Relaxed structures: SnO

In SnO, every Sn atom was replaced by Ni, Cd or Pb. Each began in the structure of SnO, and the atoms and the lattice relaxed within its symmetry.

CdO (P4/nmm), unstable to distortion according to a learned potential, relaxed in rev-vdW-DF2 (VASP):
{"group": "P4/nmm", "origin": 2, "cell": {"a": 4.204, "c": 3.164}, "sites": [["Cd", "2c", 0.25, 0.25, 0.2741], ["O", "2a", 0.25, 0.75, 0]]}

CdO (P4/nmm), held on the lattice of SnO, relaxed in rev-vdW-DF2 (VASP):
{"group": "P4/nmm", "origin": 2, "cell": {"a": 3.846, "c": 4.845}, "sites": [["Cd", "2c", 0.25, 0.25, 0.2142], ["O", "2a", 0.25, 0.75, 0]]}
